Relaxed structures: TlTiPSe5

In TlTiPSe5, a fraction x of the P atoms was replaced by As. Every composition used one cell of 16 atoms with 2 of these sites, and the atoms and the lattice relaxed.

TlTiPSe5 (C2/m), relaxed in AM05 (SIESTA):
{"group": "C2/m", "cell": {"a": 18.906, "b": 7.307, "c": 6.796, "beta": 100.9}, "sites": [["P", "4i", 0.1366, 0, 0.7301], ["Se", "4i", 0.0635, 0.5, 0.3312], ["Se", "4i", 0.0839, 0, 0.3996], ["Se", "4i", 0.247, 0.5, 0.213], ["Se", "8j", 0.0832, 0.2442, 0.8439], ["Ti", "4h", 0, 0.2731, 0.5], ["Tl", "4i", 0.2068, 0.5, 0.7077]]}

Tl2Ti2AsPSe10 (Cm), relaxed in AM05 (SIESTA):
{"group": "Cm", "cell": {"a": 18.947, "b": 7.329, "c": 6.805, "beta": 100.23}, "sites": [["As", "2a", 0.3605, 0.5, 0.262], ["P", "2a", 0.1365, 0, 0.7291], ["Se", "2a", 0.0646, 0.5, 0.3331], ["Se", "2a", 0.0845, 0, 0.4006], ["Se", "2a", 0.2369, 0.5, 0.2094], ["Se", "2a", 0.2526, 0, 0.7846], ["Se", "2a", 0.4182, 0.5, 0.6082], ["Se", "2a", 0.4367, 0, 0.6702], ["Se", "4b", 0.083, 0.2433, 0.8439], ["Se", "4b", 0.4218, 0.2419, 0.1563], ["Ti", "4b", 0.0002, 0.2724, 0.503], ["Tl", "2a", 0.2062, 0.5, 0.7086], ["Tl", "2a", 0.2934, 0, 0.288]]}

TlTiAsSe5 (P-1), relaxed in AM05 (SIESTA):
{"group": "P-1", "cell": {"a": 6.817, "b": 7.347, "c": 10.161, "alpha": 111.1, "beta": 98.76, "gamma": 90.26}, "sites": [["As", "2i", 0.2627, 0.86, 0.7206], ["Se", "2i", 0.1561, 0.1782, 0.8445], ["Se", "2i", 0.1566, 0.6627, 0.8435], ["Se", "2i", 0.211, 0.7392, 0.4737], ["Se", "2i", 0.3313, 0.5637, 0.1289], ["Se", "2i", 0.3932, 0.0818, 0.1655], ["Ti", "2i", 0.5, 0.7285, 0.9998], ["Tl", "2i", 0.2869, 0.2914, 0.5877]]}
